Relaxed structures: MoRuN2

The Mo and Ru atoms of MoRuN2 were arranged in different patterns on the sites that they share. All patterns used one cell of 16 atoms with 8 of these sites, and the atoms and the lattice relaxed.

MoRuN2 (P-3m1), unstable to distortion according to a learned potential, relaxed in PBE (VASP) (doubtful: the cells may differ in a second way, such as a distortion that only some of them made, so their differences needn't come from the stated change):
{"group": "P-3m1", "cell": {"a": 5.735, "c": 5.596}, "sites": [["Mo", "1a", 0, 0, 0], ["Mo", "3f", 0, 0.5, 0.5], ["N", "2d", "1/3", "2/3", 0.2509], ["N", "6i", 0.1658, 0.3316, 0.7504], ["Ru", "1b", 0, 0, 0.5], ["Ru", "3e", 0, 0.5, 0]]}
